Relaxed structures: BeHg3S4

Biaxial strain was applied to BeHg3S4 in the (001) plane. Positive strain is tensile. Indices refer to the conventional cell of the ordered crystal (I-42m). The atoms and the rest of the lattice relaxed, so that the only stress is the imposed one.

BeHg3S4 (I-42m), relaxed in r2SCAN+D3(BJ)-ATM:
{"group": "I-42m", "cell": {"a": 5.64, "c": 11.143}, "sites": [["Be", "2b", 0, 0, 0.5], ["Hg", "2a", 0, 0, 0], ["Hg", "4d", 0, 0.5, 0.25], ["S", "8i", 0.2163, 0.2163, 0.61]]}

BeHg3S4 (I-42m), relaxed in HISS:
{"group": "I-42m", "cell": {"a": 5.618, "c": 11.129}, "sites": [["Be", "2b", 0, 0, 0.5], ["Hg", "2a", 0, 0, 0], ["Hg", "4d", 0, 0.5, 0.25], ["S", "8i", 0.2178, 0.2178, 0.6107]]}

BeHg3S4 (I-42m), -1% biaxial strain in the (001) plane, relaxed in HSE06:
{"group": "I-42m", "cell": {"a": 5.594, "c": 11.334}, "sites": [["Be", "2b", 0, 0, 0.5], ["Hg", "2a", 0, 0, 0], ["Hg", "4d", 0, 0.5, 0.25], ["S", "8i", 0.2168, 0.2168, 0.6103]]}

BeHg3S4 (I-42m), -1% biaxial strain in the (001) plane, relaxed in PBEsol:
{"group": "I-42m", "cell": {"a": 5.553, "c": 11.264}, "sites": [["Be", "2b", 0, 0, 0.5], ["Hg", "2a", 0, 0, 0], ["Hg", "4d", 0, 0.5, 0.25], ["S", "8i", 0.2168, 0.2168, 0.6102]]}

BeHg3S4 (I-42m), -1% biaxial strain in the (001) plane, relaxed in r2SCAN:
{"group": "I-42m", "cell": {"a": 5.604, "c": 11.341}, "sites": [["Be", "2b", 0, 0, 0.5], ["Hg", "2a", 0, 0, 0], ["Hg", "4d", 0, 0.5, 0.25], ["S", "8i", 0.2163, 0.2163, 0.61]]}

BeHg3S4 (I-42m), -1% biaxial strain in the (001) plane, relaxed in r2SCAN+D3(BJ)-ATM:
{"group": "I-42m", "cell": {"a": 5.583, "c": 11.298}, "sites": [["Be", "2b", 0, 0, 0.5], ["Hg", "2a", 0, 0, 0], ["Hg", "4d", 0, 0.5, 0.25], ["S", "8i", 0.2162, 0.2162, 0.61]]}

BeHg3S4 (I-42m), -1% biaxial strain in the (001) plane, relaxed in HISS:
{"group": "I-42m", "cell": {"a": 5.562, "c": 11.274}, "sites": [["Be", "2b", 0, 0, 0.5], ["Hg", "2a", 0, 0, 0], ["Hg", "4d", 0, 0.5, 0.25], ["S", "8i", 0.2177, 0.2177, 0.6107]]}

BeHg3S4 (I-42m), -0.5% biaxial strain in the (001) plane, relaxed in HSE06:
{"group": "I-42m", "cell": {"a": 5.622, "c": 11.261}, "sites": [["Be", "2b", 0, 0, 0.5], ["Hg", "2a", 0, 0, 0], ["Hg", "4d", 0, 0.5, 0.25], ["S", "8i", 0.2169, 0.2169, 0.6103]]}

BeHg3S4 (I-42m), -0.5% biaxial strain in the (001) plane, relaxed in PBEsol:
{"group": "I-42m", "cell": {"a": 5.581, "c": 11.189}, "sites": [["Be", "2b", 0, 0, 0.5], ["Hg", "2a", 0, 0, 0], ["Hg", "4d", 0, 0.5, 0.25], ["S", "8i", 0.2168, 0.2168, 0.6102]]}

BeHg3S4 (I-42m), -0.5% biaxial strain in the (001) plane, relaxed in r2SCAN:
{"group": "I-42m", "cell": {"a": 5.633, "c": 11.266}, "sites": [["Be", "2b", 0, 0, 0.5], ["Hg", "2a", 0, 0, 0], ["Hg", "4d", 0, 0.5, 0.25], ["S", "8i", 0.2164, 0.2164, 0.61]]}

BeHg3S4 (I-42m), -0.5% biaxial strain in the (001) plane, relaxed in r2SCAN+D3(BJ)-ATM:
{"group": "I-42m", "cell": {"a": 5.611, "c": 11.221}, "sites": [["Be", "2b", 0, 0, 0.5], ["Hg", "2a", 0, 0, 0], ["Hg", "4d", 0, 0.5, 0.25], ["S", "8i", 0.2163, 0.2163, 0.61]]}

BeHg3S4 (I-42m), -0.5% biaxial strain in the (001) plane, relaxed in HISS:
{"group": "I-42m", "cell": {"a": 5.59, "c": 11.202}, "sites": [["Be", "2b", 0, 0, 0.5], ["Hg", "2a", 0, 0, 0], ["Hg", "4d", 0, 0.5, 0.25], ["S", "8i", 0.2177, 0.2177, 0.6107]]}

BeHg3S4 (I-42m), +0.5% biaxial strain in the (001) plane, relaxed in HSE06:
{"group": "I-42m", "cell": {"a": 5.679, "c": 11.115}, "sites": [["Be", "2b", 0, 0, 0.5], ["Hg", "2a", 0, 0, 0], ["Hg", "4d", 0, 0.5, 0.25], ["S", "8i", 0.217, 0.217, 0.6103]]}

BeHg3S4 (I-42m), +0.5% biaxial strain in the (001) plane, relaxed in PBEsol:
{"group": "I-42m", "cell": {"a": 5.637, "c": 11.036}, "sites": [["Be", "2b", 0, 0, 0.5], ["Hg", "2a", 0, 0, 0], ["Hg", "4d", 0, 0.5, 0.25], ["S", "8i", 0.217, 0.217, 0.6102]]}

BeHg3S4 (I-42m), +0.5% biaxial strain in the (001) plane, relaxed in r2SCAN:
{"group": "I-42m", "cell": {"a": 5.689, "c": 11.112}, "sites": [["Be", "2b", 0, 0, 0.5], ["Hg", "2a", 0, 0, 0], ["Hg", "4d", 0, 0.5, 0.25], ["S", "8i", 0.2164, 0.2164, 0.61]]}

BeHg3S4 (I-42m), +0.5% biaxial strain in the (001) plane, relaxed in r2SCAN+D3(BJ)-ATM:
{"group": "I-42m", "cell": {"a": 5.668, "c": 11.065}, "sites": [["Be", "2b", 0, 0, 0.5], ["Hg", "2a", 0, 0, 0], ["Hg", "4d", 0, 0.5, 0.25], ["S", "8i", 0.2163, 0.2163, 0.61]]}

BeHg3S4 (I-42m), +0.5% biaxial strain in the (001) plane, relaxed in HISS:
{"group": "I-42m", "cell": {"a": 5.647, "c": 11.056}, "sites": [["Be", "2b", 0, 0, 0.5], ["Hg", "2a", 0, 0, 0], ["Hg", "4d", 0, 0.5, 0.25], ["S", "8i", 0.2179, 0.2179, 0.6107]]}

BeHg3S4 (I-42m), +1% biaxial strain in the (001) plane, relaxed in HSE06:
{"group": "I-42m", "cell": {"a": 5.707, "c": 11.042}, "sites": [["Be", "2b", 0, 0, 0.5], ["Hg", "2a", 0, 0, 0], ["Hg", "4d", 0, 0.5, 0.25], ["S", "8i", 0.217, 0.217, 0.6103]]}

BeHg3S4 (I-42m), +1% biaxial strain in the (001) plane, relaxed in PBEsol:
{"group": "I-42m", "cell": {"a": 5.665, "c": 10.958}, "sites": [["Be", "2b", 0, 0, 0.5], ["Hg", "2a", 0, 0, 0], ["Hg", "4d", 0, 0.5, 0.25], ["S", "8i", 0.217, 0.217, 0.6102]]}

BeHg3S4 (I-42m), +1% biaxial strain in the (001) plane, relaxed in r2SCAN:
{"group": "I-42m", "cell": {"a": 5.718, "c": 11.034}, "sites": [["Be", "2b", 0, 0, 0.5], ["Hg", "2a", 0, 0, 0], ["Hg", "4d", 0, 0.5, 0.25], ["S", "8i", 0.2164, 0.2164, 0.61]]}

BeHg3S4 (I-42m), +1% biaxial strain in the (001) plane, relaxed in r2SCAN+D3(BJ)-ATM:
{"group": "I-42m", "cell": {"a": 5.696, "c": 10.986}, "sites": [["Be", "2b", 0, 0, 0.5], ["Hg", "2a", 0, 0, 0], ["Hg", "4d", 0, 0.5, 0.25], ["S", "8i", 0.2164, 0.2164, 0.61]]}

BeHg3S4 (I-42m), +1% biaxial strain in the (001) plane, relaxed in HISS:
{"group": "I-42m", "cell": {"a": 5.675, "c": 10.982}, "sites": [["Be", "2b", 0, 0, 0.5], ["Hg", "2a", 0, 0, 0], ["Hg", "4d", 0, 0.5, 0.25], ["S", "8i", 0.2179, 0.2179, 0.6107]]}

BeHg3S4 (I-42m), +1% biaxial strain in the (001) plane, other dimensions held, relaxed in HSE06:
{"group": "I-42m", "cell": {"a": 5.707, "c": 11.189}, "sites": [["Be", "2b", 0, 0, 0.5], ["Hg", "2a", 0, 0, 0], ["Hg", "4d", 0, 0.5, 0.25], ["S", "8i", 0.2171, 0.2171, 0.6104]]}

BeHg3S4 (I-42m), +1% biaxial strain in the (001) plane, other dimensions held, relaxed in PBEsol:
{"group": "I-42m", "cell": {"a": 5.665, "c": 11.112}, "sites": [["Be", "2b", 0, 0, 0.5], ["Hg", "2a", 0, 0, 0], ["Hg", "4d", 0, 0.5, 0.25], ["S", "8i", 0.2171, 0.2171, 0.6103]]}

BeHg3S4 (I-42m), +1% biaxial strain in the (001) plane, other dimensions held, relaxed in r2SCAN:
{"group": "I-42m", "cell": {"a": 5.718, "c": 11.189}, "sites": [["Be", "2b", 0, 0, 0.5], ["Hg", "2a", 0, 0, 0], ["Hg", "4d", 0, 0.5, 0.25], ["S", "8i", 0.2165, 0.2165, 0.6101]]}

BeHg3S4 (I-42m), +1% biaxial strain in the (001) plane, other dimensions held, relaxed in r2SCAN+D3(BJ)-ATM:
{"group": "I-42m", "cell": {"a": 5.696, "c": 11.143}, "sites": [["Be", "2b", 0, 0, 0.5], ["Hg", "2a", 0, 0, 0], ["Hg", "4d", 0, 0.5, 0.25], ["S", "8i", 0.2165, 0.2165, 0.6101]]}

BeHg3S4 (I-42m), +1% biaxial strain in the (001) plane, other dimensions held, relaxed in HISS:
{"group": "I-42m", "cell": {"a": 5.675, "c": 11.129}, "sites": [["Be", "2b", 0, 0, 0.5], ["Hg", "2a", 0, 0, 0], ["Hg", "4d", 0, 0.5, 0.25], ["S", "8i", 0.2181, 0.2181, 0.6108]]}
